Monoclinic Ba2SrZn3O6 from first principles

Ba2SrZn3O6 was modelled from BaZnO2 (P3121) by replacing 33.3% of the Ba by Sr in an ordered pattern.

Method
We optimised the atoms and lattice with plane-wave r2SCAN in our DFT code, keeping the symmetry. For comparison we relaxed it with the hybrid HSE06 (our DFT code), PBEsol (our DFT code) and the machine-learned potential SevenNet-l3i5.

Computing times, on virtual CPUs of a shared AMD EPYC server
Method | k-points | One run
r2SCAN (our DFT code) | 5×5×4 | 1.8 min on 1 CPU
PBEsol (our DFT code) | 5×5×4 | 60 s on 1 CPU
SCAN+rVV10 (VASP) | 5×5×4 | not given
r2SCAN+D3(BJ) (our DFT code) | 5×5×4 | 61 s on 1 CPU
HISS (our DFT code) | 3×3×3 | 87 s on 1 CPU
HSE06 (our DFT code) | 3×3×3 | 78 s on 1 CPU
SevenNet-l3i5 | n/a | under 1 s on 1 CPU
One run is the wall time to compute the 12-atom cell from scratch, at fixed geometry with those k-points, plus any analysis of its bands, orbitals and charges, which differs between methods. Semilocal runs correct the energies, forces and stresses of HISS (our DFT code) and HSE06 (our DFT code) for a coarse k-mesh, and a single run's time leaves them out.

The HSE06 k-mesh is coarse, which can put its gap about 0.05 eV off.

Properties
Property | r2SCAN | HSE06 | PBEsol | SevenNet-l3i5
Band gap (eV) | 2.80 | 3.91 | 2.35 | n/a
Formation energy (eV/atom) | −2.271 | −2.117 | −2.112 | −2.042
Volume per atom (Å³) | 16.21 | 16.27 | 15.92 | 16.95
Mean static permittivity | 13.3 | n/a | 14.5 | n/a
Bulk modulus (GPa) | n/a | 93 | 94 | 84
Harmonic-mean electron mass (m_e) | 0.385 | 0.379 | 0.367 | n/a

In r2SCAN the gap is nearly direct; the valence edge is mainly O p.

Stability
At 0 K, r2SCAN finds no imaginary vibration at the zone centre.

Structure
data_Ba2SrZn3O6
_symmetry_space_group_name_H-M 'C2'
_symmetry_Int_Tables_number 5
_cell_length_a 10.062
_cell_length_b 5.838
_cell_length_c 6.625
_cell_angle_alpha 90
_cell_angle_beta 91.38
_cell_angle_gamma 90
loop_
_atom_site_label
_atom_site_fract_x
_atom_site_fract_y
_atom_site_fract_z
O1 0.3518 0.2222 0.1327
O2 0.3024 0.4034 0.548
O3 0.0629 0.376 0.2221
Zn1 0 0.5884 0
Zn2 0.2082 0.205 0.3374
Sr1 0 0.6549 0.5
Ba1 0.328 0.6718 0.1712

Sr has 4 O at 2.49 to 2.55 Å.